Computed properties of ScTiFeRe3 (R3m)

This crystal was modelled from ScTiMn4 (F-43m) by replacing Mn by Fe, then replacing 75% of the Fe by Re in an ordered pattern.

How was it computed?
The DFT code relaxed the cell in r2SCAN, with the DFT code's soft PAW datasets, plane waves to 500 eV, Gaussian smearing of 0.1 eV. A copy was also relaxed with PBEsol and the machine-learned potential MACE-MPA-0.

Computing times, on virtual CPUs of a shared AMD EPYC server
Method | k-points | One run
r2SCAN | 10×10×10 | 3.3 min on 1 CPU
PBEsol | 10×10×10 | 1.7 min on 1 CPU
MACE-MPA-0 | n/a | under 1 s on 1 CPU
PBEsol+DMFT (w2dynamics) | 8×8×8 | not given
One run is the wall time to compute the 6-atom cell from scratch, at fixed geometry with those k-points, plus any analysis of its bands, orbitals and charges, which differs between methods. DMFT's k-points and times are for primitive cells, which can have fewer atoms, and one run covers its bands and all the iterations of its loop.

r2SCAN tends to overstate a metal's moments. Bulk ScTiFeRe3 was computed with parallel spins. At its relaxed geometry under PBEsol, the lower of two antiparallel starts ends about 20 meV per magnetic atom higher, and no other order was tried. That test may not hold for r2SCAN, which finds much larger moments.

Where are the atoms?
data_ScTiFeRe3
_symmetry_space_group_name_H-M 'R3m'
_symmetry_Int_Tables_number 160
_cell_length_a 5.136
_cell_length_b 5.136
_cell_length_c 12.605
_cell_angle_alpha 90
_cell_angle_beta 90
_cell_angle_gamma 120
loop_
_atom_site_label
_atom_site_fract_x
_atom_site_fract_y
_atom_site_fract_z
Sc1 0 0 0.0006
Ti1 0 0 0.2471
Fe1 0 0 0.6255
Re1 0.0006 0.5003 0.1256

What is known of its stability?
At 0 K, r2SCAN finds no imaginary vibration at the zone centre. Its r2SCAN energy of mixing from ScTiFe4 and ScTiRe4 in the F-43m structure is −9 meV/atom.

What does the calculation predict?
Property | Method and value
Formation energy (eV/atom) | r2SCAN gives −0.273, PBEsol gives −0.231, MACE-MPA-0 gives −0.218
Spin moment per atom (μB) | r2SCAN gives 0.44, PBEsol gives 0.38
Volume per atom (Å³) | r2SCAN gives 16.00, PBEsol gives 15.58, MACE-MPA-0 gives 16.20
Bulk modulus (GPa) | MACE-MPA-0 gives 233

It has no band gap in r2SCAN, and the states at the Fermi level are mainly Re d and Ti d. Dynamical mean-field theory (PBEsol+DMFT in w2dynamics; U = 6.6 eV and J = 0.82 eV on Fe d; U = 3.7 eV and J = 0.57 eV on Ti d) describes the paramagnet at 600 K. Such results depend on U and J. The paramagnet is a metal whose quasiparticles are damped, so its mass enhancement is rough. It has a mass enhancement of 1.9 and unscreened d moments of up to 1.3 μB.